Relaxed structures: SrAuZn2Sn

Films of SrAuZn2Sn with (100) faces were cut to different thicknesses. Each has the bulk's composition, and bare surfaces. The in-plane lattice was held at the bulk's, and all atoms relaxed.

The (100) surface of SrAuZn2Sn (I4mm), 4.4 Å film, relaxed in r2SCAN:
10
Lattice="11.276 0 0 0 4.4818 0 0 0 15.2229" pbc="T T F"
Zn 2.279 0 5.847
Sn 0.659 2.241 5.944
Sr 6.561 2.241 6.621
Zn 3.248 2.241 6.854
Au 4.423 0 7.316
Au 10.061 2.241 7.906
Zn 8.886 0 8.369
Sr 0.923 0 8.602
Sn 6.297 0 9.279
Zn 7.917 2.241 9.376

The (100) surface of SrAuZn2Sn (I4mm), 4.4 Å film, relaxed in PBEsol:
10
Lattice="11.1796 0 0 0 4.4455 0 0 0 15.2229" pbc="T T F"
Zn 2.321 0 5.85
Sn 0.674 2.223 5.862
Sr 6.475 2.223 6.686
Zn 3.187 2.223 6.978
Au 4.367 0 7.448
Au 9.957 2.223 7.775
Zn 8.777 0 8.245
Sr 0.885 0 8.536
Sn 6.264 0 9.36
Zn 7.91 2.223 9.373

The (100) surface of SrAuZn2Sn (I4mm), 6.7 Å film, relaxed in r2SCAN:
15
Lattice="11.276 0 0 0 4.4818 0 0 0 17.4458" pbc="T T F"
Sn 1.536 2.241 6.102
Zn 2.805 0 6.589
Sr 5.396 2.241 6.611
Zn 8.84 0 6.695
Au 10.109 2.241 6.707
Sr 0.153 0 8.723
Au 4.185 0 8.723
Sn 6.909 0 8.723
Zn 2.631 2.241 8.723
Zn 8.455 2.241 8.723
Au 10.109 2.241 10.739
Zn 8.84 0 10.751
Sr 5.396 2.241 10.835
Zn 2.805 0 10.857
Sn 1.536 2.241 11.344

The (100) surface of SrAuZn2Sn (I4mm), 6.7 Å film, relaxed in PBEsol:
15
Lattice="11.1796 0 0 0 4.4455 0 0 0 17.4458" pbc="T T F"
Sn 1.514 2.223 6.091
Zn 2.794 0 6.549
Sr 5.316 2.223 6.645
Zn 8.786 0 6.768
Au 10.054 2.223 6.754
Sr 0.192 0 8.723
Au 4.102 0 8.723
Sn 6.809 0 8.723
Zn 2.626 2.223 8.723
Zn 8.365 2.223 8.723
Zn 8.786 0 10.678
Au 10.054 2.223 10.692
Sr 5.316 2.223 10.801
Zn 2.794 0 10.897
Sn 1.514 2.223 11.355

The (100) surface of SrAuZn2Sn (I4mm), 8.9 Å film, relaxed in r2SCAN:
20
Lattice="11.276 0 0 0 4.4818 0 0 0 19.6688" pbc="T T F"
Sn 1.674 2.241 6.483
Zn 2.889 0 6.627
Sr 5.19 2.241 6.593
Zn 9.007 0 6.773
Au 10.255 2.241 6.763
Sn 6.794 0 8.347
Zn 8.371 2.241 8.534
Sr 0.193 0 8.83
Au 4.112 0 8.943
Zn 2.772 2.241 9.092
Zn 8.41 0 10.576
Au 9.75 2.241 10.726
Sr 5.831 2.241 10.839
Zn 2.733 0 11.135
Sn 1.156 2.241 11.322
Au 4.617 0 12.905
Zn 3.369 2.241 12.896
Zn 8.527 2.241 13.042
Sr 10.828 0 13.075
Sn 7.312 0 13.186

The (100) surface of SrAuZn2Sn (I4mm), 8.9 Å film, relaxed in PBEsol:
20
Lattice="11.1796 0 0 0 4.4455 0 0 0 19.6688" pbc="T T F"
Sn 1.667 2.223 6.497
Sr 5.122 2.223 6.621
Zn 2.889 0 6.676
Zn 8.942 0 6.818
Au 10.195 2.223 6.812
Sn 6.708 0 8.345
Zn 8.271 2.223 8.512
Sr 0.209 0 8.848
Au 4.069 0 8.983
Zn 2.747 2.223 9.109
Zn 8.337 0 10.559
Au 9.659 2.223 10.686
Sr 5.798 2.223 10.82
Zn 2.681 0 11.157
Sn 1.118 2.223 11.324
Au 4.605 0 12.857
Zn 3.352 2.223 12.851
Sr 10.712 0 13.048
Zn 8.479 2.223 12.993
Sn 7.257 0 13.172
